Computed properties of GeMgSSe (P-6m2)

GeMgSSe was derived from SnZnSSe (P-6m2; itself made from GaSe by substitution) by replacing Sn by Ge, then replacing Ge by Pb, then replacing Pb by Ge, then replacing Zn by Mg.

The geometry is from rev-vdW-DF2 (VASP, 500 eV cutoff) under symmetry constraints.

Computing times, on virtual CPUs of a shared server
Method | k-points | One run
rev-vdW-DF2 (VASP) | 11×11×2 | 2.8 min on 4 CPUs
HSE06 (VASP) | 6×6×1 | 13 min on 2 CPUs
One run is the wall time to compute the 8-atom cell from scratch, at fixed geometry with those k-points, plus any analysis of its bands, orbitals and charges, which differs between methods.

A machine-learned potential finds that this structure, once disturbed, distorts and gains at least 164 meV per atom. The density of states is a broadened average over interpolated bands, and can be 20% or more from the value at the Fermi level itself. The formation energy's elemental references include the S8 molecule.

The crystal is hexagonal (P-6m2). Its primitive cell in POSCAR format:
GeMgSSe
1.0
4.1511 0 0
-2.0756 3.595 0
0 0 14.5681
S Mg Se Ge
2 2 2 2
Direct
0.6667 0.3333 0.8346
0.6667 0.3333 0.1654
0.6667 0.3333 0.3406
0.6667 0.3333 0.6594
0.3333 0.6667 0.6096
0.3333 0.6667 0.3904
0 0 0.1007
0 0 0.8993

Property | rev-vdW-DF2
Formation energy (eV/atom) | −0.540
Volume per atom (Å³) | 27.18
Density of states at E_F (states/eV per atom) | 0.56

It has no band gap in rev-vdW-DF2.